Computed properties of In8Al2P6Sb3As (Pm)

This crystal was modelled from In4AlP3As2 (R3m; itself made from InP by substitution) by replacing 75% of the As by Sb in an ordered pattern.

VASP relaxed the cell in LDA, with PBE PAW potentials (Al, P, As, In_d, Sb), a 450 eV cutoff, Gaussian smearing of 0.02 eV. A copy was also relaxed with the machine-learned potential PET-MAD-S 1.6.

Computing times, on virtual CPUs of a shared server
Method | k-points | One run
LDA (VASP) | 5×3×1 | 7.5 min on 2 CPUs
r2SCAN (VASP) | 5×3×1 | 7.8 min on 8 CPUs
PET-MAD-S 1.6 | n/a | under 1 s on 1 CPU
One run is the wall time to compute the 20-atom cell from scratch, at fixed geometry with those k-points, plus any analysis of its bands, orbitals and charges, which differs between methods.

The formation energy's elemental references include orthorhombic P.

The crystal is monoclinic (Pm). Its primitive cell in POSCAR format:
In8Al2P6Sb3As
1.0
-2.1154 -3.664 0
-6.2855 3.629 -0.0149
2.0643 -1.1918 -17.3185
Al P Sb As In
2 6 3 1 8
Direct
0 0.7977 0.3943
0.5 0.3015 0.4024
0.5 0.9561 0.3619
0 0.4522 0.3646
0 0.2523 0.7477
0.5 0.7471 0.7514
0.5 0.147 0.9396
0 0.6461 0.9437
0 0.0494 0.1465
0.5 0.5487 0.1503
0 0.8478 0.5449
0.5 0.3468 0.5443
0 0.9965 0.9856
0.5 0.4947 0.989
0.5 0.9106 0.2162
0 0.4053 0.2188
0 0.2138 0.6021
0.5 0.6885 0.6063
0.5 0.099 0.7927
0 0.5986 0.7977

At 0 K, PET-MAD-S 1.6 finds no imaginary vibration in a supercell of 40 atoms.

Formation energy (eV/atom): LDA gives −0.158, PET-MAD-S 1.6 gives −0.307
Volume per atom (Å³): LDA gives 26.60, PET-MAD-S 1.6 gives 27.42
Bulk modulus (GPa): PET-MAD-S 1.6 gives 58

It has no band gap in LDA.